Ba4SbI5 (C2/m)

The starting structure is a calculated one from the Alexandria database (agm006067659).

The geometry is from r2SCAN (VASP, 520 eV cutoff) under symmetry constraints. Single-point runs followed with the hybrid HSE12 (VASP). Values from the hybrid HSE06 (VASP) and PBEsol (VASP) follow a separate relaxation.

Computing times, on virtual CPUs of a shared Intel Xeon server
Method | k-points | One run
r2SCAN (VASP) | 5×3×5 | not given
r2SCAN (GPAW) | 5×3×5 | 20 min on 8 CPUs
PBEsol (VASP) | 5×3×5 | not given
r2SCAN+rVV10 (VASP) | 5×3×5 | not given
HSE06 (VASP) | 3×2×3 | not given
HSE12 (VASP) | 3×2×3 | not given
One run is the wall time to compute the 10-atom cell from scratch, at fixed geometry with those k-points, plus any analysis of its bands, orbitals and charges, which differs between methods. Semilocal runs correct the energies, forces and stresses of HSE06 (VASP) for a coarse k-mesh, and a single run's time leaves them out.

Spin-orbit coupling is left out of the properties listed below, though the crystal holds I and Sb. The formation energy's elemental references include the I2 molecule. HSE12 is a refit of the screened hybrid HSE06, with more exact exchange. The HSE06 k-mesh is coarse, which can put its gap about 0.1 eV off.

The crystal is monoclinic (C2/m). Its primitive cell in extended XYZ format, in Å:
10
Lattice="0 5.1016 0 -2.9668 0 9.3207 10.9282 -2.5508 -0.1785" pbc="T T T"
Sb 0 0 0
I -1.483 0 4.66
I 6.872 0 1.081
I 1.09 2.551 8.062
I 5.313 0 5.818
I 2.649 2.551 3.324
Ba 3.279 0 1.093
Ba 4.683 2.551 8.049
Ba -0.665 2.551 2.258
Ba 8.627 0 6.885

At 0 K, PBEsol finds a vibration that is very soft or unstable. The machine-learned potential PET-MAD-S 1.6 relaxes the crystal into a higher symmetry, or very nearly so.

Property | r2SCAN | HSE06 | PBEsol | HSE12
Band gap (eV) | 1.69 | 2.07 | 1.28 | 2.25
Formation energy (eV/atom) | −2.028 | −1.916 | −1.789 | n/a
Volume per atom (Å³) | 51.69 | 52.27 | 48.60 | n/a
Bulk modulus (GPa) | n/a | n/a | 8 | n/a
Harmonic-mean electron mass (m_e) | 0.484 | n/a | 0.443 | n/a
Harmonic-mean hole mass (m_e) | 0.79 | n/a | 0.62 | n/a

In r2SCAN the gap is nearly direct; the valence edge is mainly Sb p; the conduction edge is mainly Ba d.